Relaxed structures: TbNbO4

Films of TbNbO4 with (010) faces were cut to different thicknesses. Each has the bulk's composition, and bare surfaces. The in-plane lattice was held at the bulk's, and all atoms relaxed.

TbNbO4 (C2/c), spin-polarized, relaxed in PBEsol:
{"group": "C2/c", "cell": {"a": 7.003, "b": 10.96, "c": 5.062, "beta": 130.92}, "sites": [["Nb", "4e", 0, 0.3975, 0.25], ["O", "8f", 0.1554, 0.2899, 0.1581], ["O", "8f", 0.2431, 0.4691, 0.7096], ["Tb", "4e", 0, 0.131, 0.75]]}

The (010) surface of TbNbO4 (C2/c), 5.5 Å film, spin-polarized, relaxed in PBEsol:
12
Lattice="5.3126 -0.0001 0 -0.4519 5.0415 0 0 0 17.8025" pbc="T T F"
O 3.815 0.31 6.586
O 1.271 2.211 6.586
Nb 2.543 1.26 7.505
Tb -0.339 3.781 7.545
O 3.464 2.57 8.502
O 1.17 4.992 8.502
O 0.808 2.57 9.3
O 3.827 4.992 9.3
Nb -0.113 1.26 10.298
Tb 2.317 3.781 10.258
O 1.159 0.31 11.216
O 3.928 2.211 11.216
